Computed properties of Cu2TiP2 (P-3m1)

Cu2TiP2 was built from Cu2HfP2 (P-3m1) by replacing Hf by Ti.

Method
Structure relaxed by r2SCAN in the program VASP. Relaxed separately: PBEsol (VASP).

Computing times, on virtual CPUs of a shared Intel Xeon server
Method | k-points | One run
r2SCAN (VASP) | 11×11×6 | not given
PBEsol (VASP) | 11×11×6 | not given
TPSS (VASP) | 11×11×6 | not given
HSE06 (VASP) | 10×10×6 | not given
HSE12s (VASP) | 10×10×6 | not given
PBEsol+DMFT (w2dynamics) | 16×16×8 | 6.2 min on 8 CPUs
One run is the wall time to compute the 5-atom cell from scratch, at fixed geometry with those k-points, plus any analysis of its bands, orbitals and charges, which differs between methods. HSE06 (VASP) takes its exact exchange from every second k-point along each axis. DMFT's k-points and times are for primitive cells, which can have fewer atoms, and one run covers its bands and all the iterations of its loop.

The formation energy's elemental references include orthorhombic P. The thermal expansion is from quasi-harmonic theory to first order, for the perfect crystal. Against 74 measured crystals, r2SCAN's mean coefficient was typically 10% off, and one time in ten 30% or more. PBEsol's was no worse, at 9% and 21%. The phonons were computed in supercells, with k-meshes of their own and a smearing of 0.3 eV. The learned potential's expansion is only a rough guide: typically 10% off PBEsol's, and at times a third or more. A metal's electrons add a small part, which the learned potential leaves out. The heat capacity is that of harmonic phonons and any free electrons at the static lattice, with the work of expansion. Against 65 measured crystals, the heat capacity in r2SCAN or PBEsol was typically 1.5% off, and one time in ten 5% or more.

Structure
data_Cu2TiP2
_symmetry_space_group_name_H-M 'P-3m1'
_symmetry_Int_Tables_number 164
_cell_length_a 3.703
_cell_length_b 3.703
_cell_length_c 6
_cell_angle_alpha 90
_cell_angle_beta 90
_cell_angle_gamma 120
loop_
_atom_site_label
_atom_site_fract_x
_atom_site_fract_y
_atom_site_fract_z
P1 0.6667 0.3333 0.2371
Cu1 0.3333 0.6667 0.3656
Ti1 0 0 0

Stability
At 0 K, r2SCAN finds no imaginary vibration at the zone centre.

Properties
Method | Formation energy (eV/atom) | Volume per atom (Å³) | Mean linear thermal expansion coefficient at 300 K (10⁻⁶/K) | Heat capacity at constant pressure at 300 K (J/(K·mol of atoms))
r2SCAN | −0.605 | 14.25 | 12.7 | 23.1
PBEsol | −0.570 | 13.94 | 11.6 | 22.9

It has no band gap in r2SCAN, and the states at the Fermi level are mainly Ti d. It has none in HSE06 or HSE12s either. Dynamical mean-field theory (PBEsol+DMFT in w2dynamics; U = 3.7 eV and J = 0.57 eV on Ti d; a static U of 2 eV on P p) describes the paramagnet at 600 K. Such results depend on U and J, and some true Mott insulators stay metals. The paramagnet is a Fermi liquid. It has a mass enhancement of 1.1 and no large unscreened d moment.